Relaxed structures: Ca3GeO

The amount of C in Ca3GeO was varied, by putting it in place of one O atom in cells of 35 and 20 atoms. In each cell the atoms and the lattice relaxed.

Ca3GeO (Pm-3m), relaxed in r2SCAN+rVV10:
{"group": "Pm-3m", "cell": {"a": 4.688}, "sites": [["Ca", "3c", 0, 0.5, 0.5], ["Ge", "1a", 0, 0, 0], ["O", "1b", 0.5, 0.5, 0.5]]}

C substituting for O in Ca3GeO (Pm-3m), 14.3% C, relaxed in r2SCAN:
{"group": "R-3", "cell": {"a": 17.754, "c": 8.184}, "sites": [["C", "3b", 0, 0, 0.5], ["Ca", "9e", 0, 0.5, 0], ["Ca", "18f", 0.024, 0.6194, 0.3344], ["Ca", "18f", 0.0244, 0.1202, 0.334], ["Ca", "18f", 0.0713, 0.8562, 0.0001], ["Ge", "3a", 0, 0, 0], ["Ge", "18f", 0.0484, 0.2413, 0.6686], ["O", "18f", 0.0487, 0.2402, 0.1639]]}

C substituting for O in Ca3GeO (Pm-3m), 14.3% C, relaxed in PBEsol:
{"group": "R-3", "cell": {"a": 17.624, "c": 8.125}, "sites": [["C", "3b", 0, 0, 0.5], ["Ca", "9e", 0, 0.5, 0], ["Ca", "18f", 0.0241, 0.6194, 0.3344], ["Ca", "18f", 0.0244, 0.1201, 0.3338], ["Ca", "18f", 0.0713, 0.8562, 0.0002], ["Ge", "3a", 0, 0, 0], ["Ge", "18f", 0.0483, 0.2411, 0.6686], ["O", "18f", 0.0487, 0.2403, 0.1637]]}

C substituting for O in Ca3GeO (Pm-3m), 14.3% C, relaxed in r2SCAN+rVV10:
{"group": "R-3", "cell": {"a": 17.69, "c": 8.154}, "sites": [["C", "3b", 0, 0, 0.5], ["Ca", "9e", 0, 0.5, 0], ["Ca", "18f", 0.024, 0.6194, 0.3344], ["Ca", "18f", 0.0244, 0.1203, 0.3338], ["Ca", "18f", 0.0713, 0.8563, 0.0002], ["Ge", "3a", 0, 0, 0], ["Ge", "18f", 0.0483, 0.2412, 0.6685], ["O", "18f", 0.0487, 0.2402, 0.1638]]}

C substituting for O in Ca3GeO (Pm-3m), 25% C, spin-polarized, relaxed in r2SCAN:
{"group": "Im-3m", "cell": {"a": 9.527}, "sites": [["C", "2a", 0, 0, 0], ["Ca", "12d", 0, 0.25, 0.5], ["Ca", "12e", 0, 0, 0.2515], ["Ge", "8c", 0.25, 0.25, 0.25], ["O", "6b", 0, 0, 0.5]]}

C substituting for O in Ca3GeO (Pm-3m), 25% C, spin-polarized, relaxed in PBEsol:
{"group": "Im-3m", "cell": {"a": 9.457}, "sites": [["C", "2a", 0, 0, 0], ["Ca", "12d", 0, 0.25, 0.5], ["Ca", "12e", 0, 0, 0.2511], ["Ge", "8c", 0.25, 0.25, 0.25], ["O", "6b", 0, 0, 0.5]]}

C substituting for O in Ca3GeO (Pm-3m), 25% C, spin-polarized, relaxed in r2SCAN+rVV10:
{"group": "Im-3m", "cell": {"a": 9.493}, "sites": [["C", "2a", 0, 0, 0], ["Ca", "12d", 0, 0.25, 0.5], ["Ca", "12e", 0, 0, 0.2518], ["Ge", "8c", 0.25, 0.25, 0.25], ["O", "6b", 0, 0, 0.5]]}
